Relaxed structures: Ti3Mo4

Hydrostatic pressure was applied to Ti3Mo4. The atoms and the lattice relaxed at each pressure.

Ti3Mo4 (I4/mmm), relaxed in vdW-DF2 (VASP):
{"group": "I4/mmm", "cell": {"a": 3.213, "c": 23.007}, "sites": [["Mo", "4e", 0, 0, 0.1401], ["Mo", "4e", 0, 0, 0.4271], ["Ti", "2a", 0, 0, 0], ["Ti", "4e", 0, 0, 0.2902]]}

Ti3Mo4 (I4/mmm), at 2.5 GPa, relaxed in r2SCAN (our DFT code):
{"group": "I4/mmm", "cell": {"a": 3.129, "c": 22.524}, "sites": [["Mo", "4e", 0, 0, 0.1393], ["Mo", "4e", 0, 0, 0.4268], ["Ti", "2a", 0, 0, 0], ["Ti", "4e", 0, 0, 0.291]]}

Ti3Mo4 (I4/mmm), at 2.5 GPa, relaxed in PBEsol (our DFT code):
{"group": "I4/mmm", "cell": {"a": 3.106, "c": 22.26}, "sites": [["Mo", "4e", 0, 0, 0.1399], ["Mo", "4e", 0, 0, 0.4271], ["Ti", "2a", 0, 0, 0], ["Ti", "4e", 0, 0, 0.2903]]}

Ti3Mo4 (I4/mmm), at 2.5 GPa, relaxed in vdW-DF2 (VASP):
{"group": "I4/mmm", "cell": {"a": 3.199, "c": 22.854}, "sites": [["Mo", "4e", 0, 0, 0.1405], ["Mo", "4e", 0, 0, 0.4271], ["Ti", "2a", 0, 0, 0], ["Ti", "4e", 0, 0, 0.2899]]}

Ti3Mo4 (I4/mmm), at 2.5 GPa, relaxed in HSE06 (our DFT code):
{"group": "I4/mmm", "cell": {"a": 3.111, "c": 22.629}, "sites": [["Mo", "4e", 0, 0, 0.1386], ["Mo", "4e", 0, 0, 0.4266], ["Ti", "2a", 0, 0, 0], ["Ti", "4e", 0, 0, 0.2921]]}

Ti3Mo4 (I4/mmm), at 5 GPa, relaxed in r2SCAN (our DFT code):
{"group": "I4/mmm", "cell": {"a": 3.118, "c": 22.401}, "sites": [["Mo", "4e", 0, 0, 0.1395], ["Mo", "4e", 0, 0, 0.4269], ["Ti", "2a", 0, 0, 0], ["Ti", "4e", 0, 0, 0.2907]]}

Ti3Mo4 (I4/mmm), at 5 GPa, relaxed in PBEsol (our DFT code):
{"group": "I4/mmm", "cell": {"a": 3.095, "c": 22.14}, "sites": [["Mo", "4e", 0, 0, 0.1402], ["Mo", "4e", 0, 0, 0.4272], ["Ti", "2a", 0, 0, 0], ["Ti", "4e", 0, 0, 0.29]]}

Ti3Mo4 (I4/mmm), at 5 GPa, relaxed in vdW-DF2 (VASP):
{"group": "I4/mmm", "cell": {"a": 3.186, "c": 22.713}, "sites": [["Mo", "4e", 0, 0, 0.1408], ["Mo", "4e", 0, 0, 0.4272], ["Ti", "2a", 0, 0, 0], ["Ti", "4e", 0, 0, 0.2896]]}

Ti3Mo4 (I4/mmm), at 5 GPa, relaxed in HSE06 (our DFT code):
{"group": "I4/mmm", "cell": {"a": 3.1, "c": 22.501}, "sites": [["Mo", "4e", 0, 0, 0.1389], ["Mo", "4e", 0, 0, 0.4266], ["Ti", "2a", 0, 0, 0], ["Ti", "4e", 0, 0, 0.2917]]}

Ti3Mo4 (I4/mmm), at 10 GPa, relaxed in r2SCAN (our DFT code):
{"group": "I4/mmm", "cell": {"a": 3.096, "c": 22.176}, "sites": [["Mo", "4e", 0, 0, 0.14], ["Mo", "4e", 0, 0, 0.427], ["Ti", "2a", 0, 0, 0], ["Ti", "4e", 0, 0, 0.2902]]}

Ti3Mo4 (I4/mmm), at 10 GPa, relaxed in PBEsol (our DFT code):
{"group": "I4/mmm", "cell": {"a": 3.075, "c": 21.921}, "sites": [["Mo", "4e", 0, 0, 0.1407], ["Mo", "4e", 0, 0, 0.4273], ["Ti", "2a", 0, 0, 0], ["Ti", "4e", 0, 0, 0.2895]]}

Ti3Mo4 (I4/mmm), at 10 GPa, relaxed in vdW-DF2 (VASP):
{"group": "I4/mmm", "cell": {"a": 3.161, "c": 22.457}, "sites": [["Mo", "4e", 0, 0, 0.1413], ["Mo", "4e", 0, 0, 0.4274], ["Ti", "2a", 0, 0, 0], ["Ti", "4e", 0, 0, 0.2891]]}

Ti3Mo4 (I4/mmm), at 10 GPa, relaxed in HSE06 (our DFT code):
{"group": "I4/mmm", "cell": {"a": 3.079, "c": 22.264}, "sites": [["Mo", "4e", 0, 0, 0.1394], ["Mo", "4e", 0, 0, 0.4268], ["Ti", "2a", 0, 0, 0], ["Ti", "4e", 0, 0, 0.2911]]}
